Relaxed structures: SrPd4Ag

The amount of Cd in SrPd4Ag was varied, by putting it in place of one Ag atom in cells of 48 and 24 atoms. In each cell the atoms and the lattice relaxed.

SrPd4Ag (F-43m), relaxed in PBEsol (our DFT code):
{"group": "F-43m", "cell": {"a": 7.543}, "sites": [["Ag", "4c", 0.25, 0.25, 0.25], ["Pd", "16e", 0.1245, 0.1245, 0.6245], ["Sr", "4a", 0, 0, 0]]}

SrPd4Ag (F-43m), relaxed in HSE06 (our DFT code):
{"group": "F-43m", "cell": {"a": 7.648}, "sites": [["Ag", "4c", 0.25, 0.25, 0.25], ["Pd", "16e", 0.1245, 0.1245, 0.6245], ["Sr", "4a", 0, 0, 0]]}

SrPd4Ag (F-43m), relaxed in HSE12s (our DFT code):
{"group": "F-43m", "cell": {"a": 7.653}, "sites": [["Ag", "4c", 0.25, 0.25, 0.25], ["Pd", "16e", 0.1245, 0.1245, 0.6245], ["Sr", "4a", 0, 0, 0]]}

SrPd4Ag (F-43m), relaxed in AM05 (SIESTA):
{"group": "F-43m", "cell": {"a": 7.545}, "sites": [["Ag", "4c", 0.25, 0.25, 0.25], ["Pd", "16e", 0.1246, 0.1246, 0.6246], ["Sr", "4a", 0, 0, 0]]}

Cd substituting for Ag in SrPd4Ag (F-43m), 12.5% Cd, relaxed in r2SCAN (our DFT code):
{"group": "F-43m", "cell": {"a": 15.249}, "sites": [["Ag", "4c", 0.25, 0.25, 0.25], ["Ag", "24f", 0, 0, 0.2482], ["Cd", "4d", 0.25, 0.25, 0.75], ["Pd", "16e", 0.0628, 0.0628, 0.9372], ["Pd", "16e", 0.0629, 0.0629, 0.4371], ["Pd", "48h", 0.063, 0.1874, 0.3126], ["Pd", "48h", 0.0637, 0.1877, 0.8123], ["Sr", "16e", 0.1231, 0.1231, 0.6231], ["Sr", "16e", 0.1252, 0.1252, 0.1252]]}

Cd substituting for Ag in SrPd4Ag (F-43m), 12.5% Cd, relaxed in PBEsol (our DFT code):
{"group": "F-43m", "cell": {"a": 15.096}, "sites": [["Ag", "4c", 0.25, 0.25, 0.25], ["Ag", "24f", 0, 0, 0.2484], ["Cd", "4d", 0.25, 0.25, 0.75], ["Pd", "16e", 0.0627, 0.0627, 0.9373], ["Pd", "16e", 0.0629, 0.0629, 0.4371], ["Pd", "48h", 0.063, 0.1874, 0.3126], ["Pd", "48h", 0.0635, 0.1876, 0.8124], ["Sr", "16e", 0.1232, 0.1232, 0.6232], ["Sr", "16e", 0.1251, 0.1251, 0.1251]]}

Cd substituting for Ag in SrPd4Ag (F-43m), 25% Cd, relaxed in r2SCAN (our DFT code):
{"group": "P-43m", "cell": {"a": 7.629}, "sites": [["Ag", "3c", 0, 0.5, 0.5], ["Cd", "1a", 0, 0, 0], ["Pd", "4e", 0.3744, 0.3744, 0.3744], ["Pd", "12i", 0.1245, 0.1245, 0.3724], ["Sr", "4e", 0.2535, 0.2535, 0.7465]]}

Cd substituting for Ag in SrPd4Ag (F-43m), 25% Cd, relaxed in PBEsol (our DFT code):
{"group": "P-43m", "cell": {"a": 7.553}, "sites": [["Ag", "3c", 0, 0.5, 0.5], ["Cd", "1a", 0, 0, 0], ["Pd", "4e", 0.3745, 0.3745, 0.3745], ["Pd", "12i", 0.1247, 0.1247, 0.3727], ["Sr", "4e", 0.2534, 0.2534, 0.7466]]}

Cd substituting for Ag in SrPd4Ag (F-43m), 25% Cd, relaxed in HSE06 (our DFT code):
{"group": "P-43m", "cell": {"a": 7.656}, "sites": [["Ag", "3c", 0, 0.5, 0.5], ["Cd", "1a", 0, 0, 0], ["Pd", "4e", 0.3742, 0.3742, 0.3742], ["Pd", "12i", 0.1241, 0.1241, 0.3718], ["Sr", "4e", 0.2538, 0.2538, 0.7462]]}

Cd substituting for Ag in SrPd4Ag (F-43m), 25% Cd, relaxed in HSE12s (our DFT code):
{"group": "P-43m", "cell": {"a": 7.662}, "sites": [["Ag", "3c", 0, 0.5, 0.5], ["Cd", "1a", 0, 0, 0], ["Pd", "4e", 0.374, 0.374, 0.374], ["Pd", "12i", 0.1241, 0.1241, 0.3717], ["Sr", "4e", 0.2539, 0.2539, 0.7461]]}

Cd substituting for Ag in SrPd4Ag (F-43m), 25% Cd, relaxed in AM05 (SIESTA):
{"group": "P-43m", "cell": {"a": 7.554}, "sites": [["Ag", "3c", 0, 0.5, 0.5], ["Cd", "1a", 0, 0, 0], ["Pd", "4e", 0.3746, 0.3746, 0.3746], ["Pd", "12i", 0.1247, 0.1247, 0.373], ["Sr", "4e", 0.2532, 0.2532, 0.7468]]}
